Relaxed structures: TaNbMnB4

Films of TaNbMnB4 with (010) faces were cut to different thicknesses. Each has the bulk's composition, and bare surfaces. Indices refer to the conventional cell of the ordered crystal (Imm2). The in-plane lattice was held at the bulk's, and all atoms relaxed.

The (010) surface of TaNbMnB4 (Imm2), 4.8 Å film, spin-polarized, relaxed in PBEsol:
21
Lattice="13.603 0 0 0 3.0545 0 0 0 16.1979" pbc="T T F"
B 1.776 0 6.49
B 3.614 0 6.521
Ta 6.716 1.527 6.539
Nb 9.359 0 6.609
B 0.902 1.527 6.578
B 4.45 1.527 6.633
Mn 11.887 1.527 6.723
Ta 0.044 0 8.099
Mn 5.127 0 8.099
B 7.451 0 8.099
B 11.241 0 8.099
Nb 2.692 1.527 8.099
B 8.442 1.527 8.099
B 10.267 1.527 8.099
Mn 11.887 1.527 9.475
Nb 9.359 0 9.589
B 0.902 1.527 9.62
B 4.45 1.527 9.565
B 1.776 0 9.708
B 3.614 0 9.677
Ta 6.716 1.527 9.659

The (010) surface of TaNbMnB4 (Imm2), 4.8 Å film, spin-polarized, relaxed in r2SCAN (doubtful):
21
Lattice="13.722 0 0 0 3.0641 0 0 0 16.1979" pbc="T T F"
B 1.803 0 6.476
B 3.649 0 6.479
Ta 6.775 1.532 6.515
Mn 11.97 1.532 6.528
Nb 9.408 0 6.588
B 0.957 1.532 6.585
B 4.48 1.532 6.575
Ta 0.101 0 8.099
Mn 5.168 0 8.099
B 7.509 0 8.099
B 11.314 0 8.099
Nb 2.744 1.532 8.099
B 8.499 1.532 8.099
B 10.332 1.532 8.099
Nb 9.408 0 9.61
B 0.957 1.532 9.613
B 4.48 1.532 9.623
B 1.803 0 9.722
B 3.649 0 9.719
Ta 6.775 1.532 9.683
Mn 11.97 1.532 9.67

The (010) surface of TaNbMnB4 (Imm2), 6.4 Å film, spin-polarized, relaxed in PBEsol:
28
Lattice="13.603 0 0 0 3.0545 0 0 0 17.7969" pbc="T T F"
B 1.879 0 6.495
Nb 9.29 0 6.545
B 1.008 1.527 6.533
Mn 11.921 1.527 6.526
Ta 6.638 1.527 6.576
B 3.685 0 6.651
B 4.466 1.527 6.87
B 11.24 0 7.922
B 10.293 1.527 7.94
Ta 0.037 0 7.987
B 7.451 0 8.091
B 8.437 1.527 8.05
Nb 2.647 1.527 8.213
Mn 5.059 0 8.386
Mn 11.861 1.527 9.411
Nb 9.448 0 9.584
B 1.636 0 9.747
B 0.649 1.527 9.706
Ta 6.838 1.527 9.81
B 3.491 0 9.857
B 4.438 1.527 9.874
B 11.267 0 10.927
B 10.486 1.527 11.146
Ta 13.439 0 11.221
Mn 5.119 0 11.271
B 7.81 0 11.264
Nb 2.489 1.527 11.252
B 8.681 1.527 11.302

The (010) surface of TaNbMnB4 (Imm2), 6.4 Å film, spin-polarized, relaxed in r2SCAN (doubtful):
28
Lattice="13.722 0 0 0 3.0641 0 0 0 17.7969" pbc="T T F"
Mn 11.985 1.532 6.328
B 1.92 0 6.462
Nb 9.329 0 6.523
B 1.068 1.532 6.512
B 3.712 0 6.626
Ta 6.695 1.532 6.584
B 4.501 1.532 6.834
Ta 0.063 0 7.926
B 11.317 0 7.884
B 10.36 1.532 7.912
B 7.533 0 8.115
B 8.503 1.532 8.067
Nb 2.677 1.532 8.215
Mn 5.121 0 8.375
Mn 11.982 1.532 9.422
Nb 9.538 0 9.582
B 1.642 0 9.73
B 0.672 1.532 9.682
B 3.499 0 9.885
B 4.456 1.532 9.913
Ta 6.924 1.532 9.871
B 11.362 0 10.963
Ta 13.556 0 11.213
B 10.573 1.532 11.171
B 7.929 0 11.285
Nb 2.468 1.532 11.274
B 8.781 1.532 11.335
Mn 5.124 0 11.469

The (010) surface of TaNbMnB4 (Imm2), 8.0 Å film, spin-polarized, relaxed in PBEsol:
35
Lattice="13.603 0 0 0 3.0545 0 0 0 19.3959" pbc="T T F"
B 1.784 0 6.474
B 3.628 0 6.532
Ta 6.712 1.527 6.51
Nb 9.408 0 6.6
B 0.912 1.527 6.554
B 4.461 1.527 6.687
Mn 11.898 1.527 6.758
B 7.493 0 8.044
Ta 0.026 0 8.051
B 11.254 0 8.132
Nb 2.663 1.527 8.122
B 8.47 1.527 8.053
B 10.302 1.527 8.103
Mn 5.087 0 8.182
B 1.723 0 9.698
B 3.561 0 9.698
Nb 9.372 0 9.698
B 0.767 1.527 9.698
B 4.474 1.527 9.698
Ta 6.798 1.527 9.698
Mn 11.835 1.527 9.698
Mn 5.087 0 11.214
Ta 0.026 0 11.345
B 11.254 0 11.264
Nb 2.663 1.527 11.274
B 8.47 1.527 11.343
B 10.302 1.527 11.293
B 7.493 0 11.352
Mn 11.898 1.527 12.638
B 4.461 1.527 12.709
Nb 9.408 0 12.796
B 0.912 1.527 12.842
B 1.784 0 12.922
B 3.628 0 12.864
Ta 6.712 1.527 12.886

The (010) surface of TaNbMnB4 (Imm2), 8.0 Å film, spin-polarized, relaxed in r2SCAN (doubtful):
35
Lattice="13.722 0 0 0 3.0641 0 0 0 19.3959" pbc="T T F"
B 1.804 0 6.43
Mn 11.982 1.532 6.406
B 3.614 0 6.482
B 0.945 1.532 6.543
Ta 6.771 1.532 6.502
Nb 9.467 0 6.559
B 4.474 1.532 6.624
Ta 0.05 0 8.028
B 7.602 0 8.047
B 8.561 1.532 8.043
Mn 5.132 0 8.129
B 11.351 0 8.069
Nb 2.672 1.532 8.121
B 10.401 1.532 8.067
B 1.729 0 9.698
B 3.58 0 9.698
Nb 9.471 0 9.698
B 0.775 1.532 9.698
B 4.5 1.532 9.698
Ta 6.869 1.532 9.698
Mn 11.96 1.532 9.698
Mn 5.132 0 11.267
B 7.602 0 11.349
B 11.351 0 11.327
Nb 2.672 1.532 11.275
B 10.401 1.532 11.329
Ta 0.05 0 11.368
B 8.561 1.532 11.353
Nb 9.467 0 12.837
B 4.474 1.532 12.772
B 3.614 0 12.914
B 0.945 1.532 12.853
Ta 6.771 1.532 12.894
B 1.804 0 12.966
Mn 11.982 1.532 12.99
